Monoclinic Mn2Al3Ga3 from first principles

Mn2Al3Ga3 was derived from MnAl3 (I4/mmm) by replacing 50% of the Al by Ga in an ordered pattern, then rearranging the Ga and Al atoms into a pattern of space group P2/m.

Our DFT code relaxed the cell in PBEsol, with our DFT code's soft PAW datasets, plane waves to 420 eV, Gaussian smearing of 0.1 eV. That geometry also served for the hybrid HSE06 (our DFT code).

Computing times, on virtual CPUs of a shared AMD EPYC server
Method | k-points | One run
PBEsol (our DFT code) | 9×9×8 | 2.4 min on 1 CPU
r2SCAN (VASP) | 9×9×8 | not given
HISS (our DFT code) | 7×7×7 | 1.7 min on 8 CPUs
HSE06 (our DFT code) | 7×7×7 | 93 s on 8 CPUs
PBEsol+DMFT (w2dynamics) | 8×8×6 | not given
One run is the wall time to compute the 8-atom cell from scratch, at fixed geometry with those k-points, plus any analysis of its bands, orbitals and charges, which differs between methods. DMFT's k-points and times are for primitive cells, which can have fewer atoms, and one run covers its bands and all the iterations of its loop.

The formation energy's elemental references include antiferromagnetic fcc Mn. HSE06 tends to make a metal's bands too wide and its moments too large, so a GGA is often nearer to measurement. Bulk Mn2Al3Ga3 (P2/m order) was computed with parallel spins. At its relaxed geometry under PBEsol, the lower of two antiparallel starts ends within 15 meV per magnetic atom, so the true order is left open.

The crystal is monoclinic (P2/m). Its primitive cell in JSON:
{"lattice_angstrom": [[1.8278, -4.399, -0.0011], [-4.7165, 0.0136, -0.001], [0.0012, 0.0018, -5.2905]], "species": ["Ga", "Ga", "Ga", "Al", "Al", "Al", "Mn", "Mn"], "fractional": [[0.5, 0.5, 0.9977], [0.0, 0.5, 0.7473], [0.0, 0.5, 0.248], [0.0, 0.0, 0.4977], [0.5, 0.0, 0.2484], [0.5, 0.0, 0.7469], [0.0, 0.0, 0.9977], [0.5, 0.5, 0.4977]]}

Property | PBEsol | HSE06
Formation energy (eV/atom) | −0.129 | n/a
Spin moment per atom (μB) | 0.44 | 0.77
Volume per atom (Å³) | 13.70 | n/a

It has no band gap in PBEsol, and the states at the Fermi level are mainly Mn d. It has none in HISS or HSE06 either. r2SCAN-L in the program VASP has no result, as it failed a test of convergence. Dynamical mean-field theory (PBEsol+DMFT in w2dynamics; U = 6 eV and J = 0.76 eV on Mn d) describes the paramagnet at 600 K. Such results depend on U and J. The paramagnet is a bad metal, in which d electrons of Mn scatter too strongly to form quasiparticles, so it has no mass enhancement. It has unscreened d moments of up to 1.8 μB.

At 0 K, the machine-learned potential PET-OMat-S finds no imaginary vibration in a supercell of 64 atoms. In PBEsol another ordering, of space group C222, lies 8 meV/atom lower.